Relaxed structures: Pt5PdGe2Si

One point defect at a time was put into Pt5PdGe2Si: Pt-on-Ge antisite; Pt vacancy (site 1 of 3); Pt vacancy (site 2 of 3). The perfect cell has 27 atoms. Its lattice was held, and the atoms relaxed.

Pt5PdGe2Si (Cm), relaxed in r2SCAN:
{"group": "Cm", "cell": {"a": 6.56, "b": 11.429, "c": 3.614, "beta": 90.0}, "sites": [["Ge", "4b", 0.0016, 0.331, 0.998], ["Pd", "2a", 0.3868, 0, 0.5006], ["Pt", "2a", 0.2358, 0.5, 0.0004], ["Pt", "4b", 0.1338, 0.1301, 0.0008], ["Pt", "4b", 0.3032, 0.31, 0.5004], ["Si", "2a", 0.0002, 0, 0.5006]]}

Pt5PdGe2Si (Cm), relaxed in PBEsol:
{"group": "Cm", "cell": {"a": 6.579, "b": 11.407, "c": 3.555, "beta": 90.0}, "sites": [["Ge", "4b", 0.0006, 0.3317, 0.0011], ["Pd", "2a", 0.3872, 0, 0.4997], ["Pt", "2a", 0.2351, 0.5, 0.9998], ["Pt", "4b", 0.1334, 0.1306, 0.9996], ["Pt", "4b", 0.3047, 0.3087, 0.4998], ["Si", "2a", 0.0003, 0, 0.4997]]}

A neutral Pt-on-Ge antisite in Pt5PdGe2Si (Cm), 27-atom cell, relaxed in r2SCAN:
27
Lattice="3.614 0 -6.5595 -3.614 5.7144 -3.2798 3.614 5.7144 3.2798" pbc="T T T"
Pt 0.031 5.662 -8.281
Ge 0.078 3.857 -6.622
Ge 3.357 7.646 -6.565
Ge 3.705 3.784 -6.471
Pd -1.763 5.413 -5.804
Pd 1.72 5.677 -5.78
Pt 1.849 2.324 -5.601
Pt 1.748 9.299 -5.235
Pt 0.026 4.09 -4.111
Pt 3.651 4.44 -4.116
Pt 3.443 7.262 -4.121
Pt 0 7.062 -3.996
Si 5.415 5.821 -3.353
Ge 0.84 1.911 -3.29
Pt 3.381 1.956 -3.277
Si -1.818 5.575 -3.327
Ge 0.069 9.432 -3.326
Si 1.778 5.733 -3.154
Pt -1.856 3.327 -2.15
Pt -1.868 7.882 -2.02
Pt 1.83 3.723 -1.767
Pt 1.729 7.846 -1.747
Pt -0.169 5.641 -1.5
Pt 3.667 5.827 -1.499
Pt 0.073 1.483 -0.993
Pt -0.143 9.955 -0.943
Pd 1.756 5.946 0.657

A neutral Pt-on-Ge antisite in Pt5PdGe2Si (Cm), 27-atom cell, relaxed in PBEsol:
27
Lattice="3.5548 0 -6.5788 -3.5548 5.7033 -3.2894 3.5548 5.7033 3.2894" pbc="T T T"
Pt 0.033 5.635 -8.291
Ge 0.065 3.837 -6.63
Ge 3.289 7.62 -6.577
Pd -1.734 5.422 -5.821
Pd 1.698 5.663 -5.807
Pt 1.826 2.317 -5.581
Pt 1.712 9.26 -5.258
Pt 0.039 4.099 -4.124
Pt 3.599 4.415 -4.143
Pt 3.398 7.242 -4.128
Pt 0.003 7.073 -4.008
Si 5.328 5.822 -3.363
Ge 0.756 1.902 -3.292
Pt 3.346 1.939 -3.284
Si -1.79 5.564 -3.348
Ge 0.061 9.431 -3.313
Si 1.753 5.714 -3.168
Pt -1.816 3.3 -2.168
Pt -1.845 7.879 -2.025
Pt 1.809 3.696 -1.789
Pt 1.714 7.849 -1.755
Pt -0.164 5.64 -1.522
Pt 3.614 5.803 -1.513
Pt 0.073 1.487 -0.976
Pt -0.146 9.935 -0.933
Ge 0.08 3.801 0.071
Pd 1.737 5.94 0.643

A neutral Pt vacancy (site 1 of 3) in Pt5PdGe2Si (Cm), 27-atom cell, relaxed in r2SCAN:
26
Lattice="3.614 0 -6.5595 -3.614 5.7144 -3.2798 3.614 5.7144 3.2798" pbc="T T T"
Pt 0.078 5.713 -8.14
Ge 0.044 3.795 -6.581
Ge 3.527 3.799 -6.567
Ge 3.613 7.654 -6.549
Pd -1.758 5.671 -5.857
Pd 1.785 5.837 -5.817
Pt 1.788 9.155 -5.438
Pt 1.902 2.16 -5.259
Pt 0.059 4.205 -4.157
Pt 3.525 4.268 -4.13
Pt -0.079 7.201 -4.11
Pt 3.64 7.211 -4.12
Ge 0.039 1.922 -3.283
Ge 3.571 1.937 -3.274
Si -1.796 5.712 -3.295
Si 5.441 5.682 -3.306
Ge 0.047 9.512 -3.309
Si 1.765 5.759 -3.224
Pt -1.777 3.483 -2.02
Pt 1.761 7.897 -1.982
Pt 1.786 3.598 -1.821
Pt 3.65 5.736 -1.561
Pt -0.116 5.771 -1.558
Pt 0.052 1.457 -0.871
Pt 0.019 9.955 -0.89
Pd 1.77 5.581 0.724

A neutral Pt vacancy (site 1 of 3) in Pt5PdGe2Si (Cm), 27-atom cell, relaxed in PBEsol:
26
Lattice="3.5548 0 -6.5788 -3.5548 5.7033 -3.2894 3.5548 5.7033 3.2894" pbc="T T T"
Pt 0.079 5.703 -8.159
Ge 0.04 3.794 -6.598
Ge 3.476 3.798 -6.578
Ge 3.557 7.627 -6.566
Pd -1.73 5.667 -5.873
Pd 1.755 5.812 -5.831
Pt 1.762 9.145 -5.426
Pt 1.868 2.168 -5.288
Pt 0.052 4.185 -4.173
Pt 3.477 4.255 -4.139
Pt -0.073 7.196 -4.126
Pt 3.576 7.2 -4.13
Ge 0.04 1.907 -3.283
Ge 3.513 1.928 -3.283
Si -1.765 5.697 -3.31
Si 5.352 5.675 -3.313
Ge 0.043 9.499 -3.311
Si 1.733 5.747 -3.239
Pt -1.749 3.465 -2.037
Pt 1.731 7.891 -1.994
Pt 1.755 3.58 -1.856
Pt 3.588 5.726 -1.561
Pt -0.115 5.754 -1.558
Pt 0.05 1.46 -0.871
Pt 0.013 9.928 -0.892
Pd 1.742 5.594 0.72

A neutral Pt vacancy (site 2 of 3) in Pt5PdGe2Si (Cm), 27-atom cell, relaxed in r2SCAN:
26
Lattice="3.614 0 -6.5595 -3.614 5.7144 -3.2798 3.614 5.7144 3.2798" pbc="T T T"
Pt 0.026 5.7 -8.054
Ge 3.512 7.673 -6.422
Pd -1.836 5.694 -5.818
Pd 1.924 5.822 -5.729
Pt 1.758 2.174 -5.401
Pt 1.869 9.222 -5.2
Pt 0.014 4.193 -4.201
Pt -0.015 7.144 -4.17
Pt 3.649 4.259 -4.119
Ge 3.696 9.322 -3.381
Ge -0.005 1.927 -3.272
Ge 3.603 1.928 -3.277
Si -1.806 5.664 -3.279
Si 1.82 5.688 -3.273
Ge -0.024 9.473 -3.305
Si 5.407 5.714 -3.226
Pt 1.917 7.923 -2.306
Pt -1.864 3.459 -2.062
Pt 1.803 3.535 -1.987
Pt -1.789 7.882 -1.994
Pt 0.008 5.727 -1.518
Pt 3.586 5.743 -1.545
Pt -0.064 9.941 -0.903
Pt 0.005 1.485 -0.838
Ge 0.069 3.797 0.021
Pd 1.652 5.991 0.859

A neutral Pt vacancy (site 2 of 3) in Pt5PdGe2Si (Cm), 27-atom cell, relaxed in PBEsol:
26
Lattice="3.5548 0 -6.5788 -3.5548 5.7033 -3.2894 3.5548 5.7033 3.2894" pbc="T T T"
Pt 0.015 5.685 -8.081
Ge 3.497 7.641 -6.416
Pd -1.799 5.679 -5.841
Pd 1.876 5.809 -5.761
Pt 1.731 2.175 -5.411
Pt 1.826 9.192 -5.237
Pt 0.015 4.193 -4.218
Pt -0.015 7.159 -4.178
Pt 3.576 4.247 -4.143
Ge 3.604 9.304 -3.389
Ge 0.011 1.92 -3.288
Ge 3.543 1.919 -3.288
Si -1.773 5.662 -3.286
Si 1.793 5.705 -3.297
Si 5.314 5.709 -3.257
Pt 1.856 7.911 -2.232
Pt -1.812 3.465 -2.042
Pt 1.767 3.523 -2.014
Pt -1.771 7.875 -2
Pt 3.53 5.728 -1.553
Pt 0.014 5.732 -1.517
Pt 0.002 1.488 -0.853
Pt -0.042 9.903 -0.892
Ge 0.053 3.799 0.014
Ge 3.513 3.772 -0.014
Pd 1.669 5.901 0.837
